Mg3Ru2Ag (P4/mmm)

Mg3Ru2Ag was built from Mg3Ir2Ag (P4/mmm) by replacing Ir by Ru.

We optimised the atoms and lattice with plane-wave r2SCAN, keeping the symmetry. For comparison we relaxed it with the hybrid HSE06.

Computing times, on virtual CPUs of a shared AMD EPYC server
Method | k-points | One run
r2SCAN | 13×13×5 | 1.7 min on 1 CPU
r2SCAN+rVV10 | 13×13×5 | 70 s on 1 CPU
HSE06 | 11×11×4 | 86 s on 12 CPUs
One run is the wall time to compute the 6-atom cell from scratch, at fixed geometry with those k-points, plus any analysis of its bands, orbitals and charges, which differs between methods.

A machine-learned potential finds that this structure, once disturbed, distorts and gains at least 8 meV per atom. r2SCAN tends to overstate a metal's moments. The plasma energy is the unscreened one, from the bands' slopes on the Fermi surface, which was sampled on a fine grid of its own, and not on the k-mesh. It is not the plasmon's energy, which is shifted by transitions between bands. Among metals that have been measured, Drude fits to optical data mostly come within 10% of such values for simple and noble metals. They are up to about 40% lower for transition metals and their compounds, and lower still for strongly correlated ones. The mean over directions is a root mean square. HSE06 tends to make a metal's bands too wide and its moments too large, so a GGA is often nearer to measurement. Bulk Mg3Ru2Ag was computed with parallel spins. At its relaxed geometry under PBEsol, one antiparallel start ends within 15 meV per magnetic atom, so the true order is left open. That test may not hold for r2SCAN, which finds much larger moments.

Tetragonal, P4/mmm (No. 123), with a = 3.291 Å, c = 9.027 Å
Mg 1a (0, 0, 0), 2g (0, 0, 0.312)
Ag 1d (1/2, 1/2, 1/2)
Ru 2h (1/2, 1/2, 0.144)

Property | Method and value
Formation energy (eV/atom) | r2SCAN gives 0.037, HSE06 gives −0.031
Spin moment per atom (μB) | r2SCAN gives 0.31, HSE06 gives 0.32
Volume per atom (Å³) | r2SCAN gives 16.29, HSE06 gives 16.38
Drude plasma energy (mean over directions), in eV | r2SCAN gives 4.78

It has no band gap in r2SCAN. It has none in HSE06 either.

At 0 K, PBEsol in a DFT program finds no imaginary vibration at the zone centre. In r2SCAN it is unstable against its elements.